Relaxed structures: Al6PAs5

One point defect at a time was put into Al6PAs5: Al vacancy (site 3 of 4); Al-on-As antisite (site 2 of 3); Al-on-As antisite (site 3 of 3). The perfect cell has 36 atoms. Its lattice was held, and the atoms relaxed.

A neutral Al vacancy (site 3 of 4) in Al6PAs5 (Cm), 36-atom cell, spin-polarized, relaxed in PBEsol (VASP):
35
Lattice="1.1533 -5.9875 6.5184 1.1533 5.9875 6.5184 -9.2162 0 6.5166" pbc="T T T"
P 0.01 0 0.809
Al -0.007 0 3.209
As -1.179 -1.979 4.091
As -1.179 1.979 4.091
As -4.691 0 4.371
Al -1.212 -1.93 6.564
Al -1.212 1.93 6.564
As -5.694 -1.896 7.226
As -5.694 1.896 7.226
As 1.169 -2.013 7.314
P -2.321 0 7.338
As 1.169 2.013 7.314
As -2.317 -4.005 7.374
As -2.317 4.005 7.374
Al -5.735 -1.964 9.699
Al -2.275 0 9.683
Al -5.735 1.964 9.699
Al 1.142 -2.016 9.767
Al 1.142 2.016 9.767
Al -2.372 -4.057 9.862
Al -2.372 4.057 9.862
As -6.905 -3.993 10.542
As -6.905 3.993 10.542
As -3.446 -1.969 10.585
As -6.914 0 10.577
As 0.024 0 10.609
As -3.446 1.969 10.585
Al -6.891 -4.066 13.013
Al -3.486 -1.968 13.046
Al -6.855 0 13.046
Al -3.486 1.968 13.046
Al -6.891 4.066 13.013
Al 0.052 0 13.079
P -4.606 0 13.851
Al -4.558 0 16.245

A neutral Al-on-As antisite (site 2 of 3) in Al6PAs5 (Cm), 36-atom cell, spin-polarized, relaxed in PBEsol (VASP):
36
Lattice="1.1533 -5.9875 6.5184 1.1533 5.9875 6.5184 -9.2162 0 6.5166" pbc="T T T"
P -0.033 0.041 0.902
Al -0.006 0.019 3.255
As -1.143 -1.986 4.083
As -4.601 -0.017 4.058
As -1.16 1.987 4.118
Al -1.18 -1.943 6.529
Al -4.561 -0.037 6.515
Al -1.178 1.946 6.568
As -5.741 1.981 7.241
As -2.31 -3.981 7.324
As 1.165 -2.002 7.282
P -2.311 -0.007 7.329
As -2.304 3.987 7.331
As -5.771 -2.001 7.367
As 1.132 1.975 7.396
Al 1.079 -2.009 9.724
Al -2.299 -0.003 9.711
Al -5.725 1.969 9.664
Al -2.306 -3.989 9.773
Al -5.752 -2.006 9.805
Al 1.148 1.975 9.819
Al -2.283 3.99 9.762
As -6.904 -4.043 10.59
As -3.438 -1.98 10.591
As -6.909 0.018 10.592
As -0.005 -0.013 10.633
As -3.442 1.997 10.568
Al -6.876 4.023 10.702
Al -6.937 -4.075 13.047
Al -3.465 -1.939 13.034
Al -6.86 0.028 13.05
Al -3.482 1.984 13.019
Al 0.052 -0.004 13.089
Al -7.002 4.062 13.179
P -4.587 0.028 13.759
Al -4.556 0.024 16.113
